YGa4AlAs6 (P3m1)

YGa4AlAs6 was built from InGa4AlN6 (P3m1; itself made from GaN by substitution) by replacing In by Y, then replacing N by As.

Method
Structure relaxed by r2SCAN in our DFT code. Also run on that structure: the hybrid HSE06 (VASP). Relaxed separately: PBEsol (our DFT code).

Computing times, on virtual CPUs of a shared AMD EPYC server
Method | k-points | One run
r2SCAN (our DFT code) | 8×8×2 | 73 s on 1 CPU
PBEsol (our DFT code) | 8×8×2 | 44 s on 1 CPU
r2SCAN+D3(BJ) (our DFT code) | 8×8×2 | 47 s on 1 CPU
r2SCANh (our DFT code) | 5×5×1 | 66 s on 2 CPUs
HSE06 (VASP) | 5×5×1 | not given
One run is the wall time to compute the 12-atom cell from scratch, at fixed geometry with those k-points, plus any analysis of its bands, orbitals and charges, which differs between methods.

A machine-learned potential finds that this structure, once disturbed, distorts and gains at least 33 meV per atom.

Properties
Property | r2SCAN | HSE06 | PBEsol
Band gap (eV) | 0.91 | 1.25 | 0.52
Formation energy (eV/atom) | −0.555 | n/a | −0.385
Volume per atom (Å³) | 24.42 | n/a | 24.20
Harmonic-mean electron mass (m_e) | 0.113 | n/a | 0.077
Harmonic-mean hole mass (m_e) | 0.26 | n/a | 0.22
Highest TO phonon at Γ (cm⁻¹) | 362 | n/a | 354

In r2SCAN the gap is nearly direct; the valence edge is mainly As p; the conduction edge is mainly Ga s and As s.

Stability
At 0 K, r2SCAN finds a vibration that is very soft or unstable.

Structure
The crystal is trigonal, P3m1 (No. 156), with a = 4.056 Å, c = 20.570 Å. Its sites are As 1c (2/3, 1/3, 0.2714), 1b (1/3, 2/3, 0.1139), 1c (2/3, 1/3, 0.6354), 1b (1/3, 2/3, 0.4746), 1c (2/3, 1/3, 0.9543), 1b (1/3, 2/3, 0.7949); Al 1c (2/3, 1/3, 0.5150); Ga 1c (2/3, 1/3, 0.1526), 1b (1/3, 2/3, 0.6747), 1c (2/3, 1/3, 0.8340), 1b (1/3, 2/3, 0.9934); Y 1b (1/3, 2/3, 0.3358). Y has 4 As at 2.69 to 2.86 Å; Al has 4 As at 2.48 Å; Ga has 4 As at 2.44 to 2.48 Å.